Relaxed structures: Bi2FeAlO6

In Bi2FeAlO6, every Fe atom was replaced by Sc or Ru. Each began in the structure of Bi2FeAlO6, and the atoms and the lattice relaxed within its symmetry.

Bi2ScAlO6 (C2/m), held on the lattice of Bi2FeAlO6, relaxed in PBEsol (VASP):
{"group": "C2/m", "cell": {"a": 5.473, "b": 5.307, "c": 7.598, "beta": 90.34}, "sites": [["Al", "2d", 0, 0.5, 0.5], ["Bi", "4i", 0.0631, 0, 0.2575], ["O", "4e", 0.25, 0.25, 0], ["O", "4f", 0.25, 0.25, 0.5], ["O", "4i", 0.0227, 0.5, 0.7346], ["Sc", "2b", 0, 0.5, 0]]}
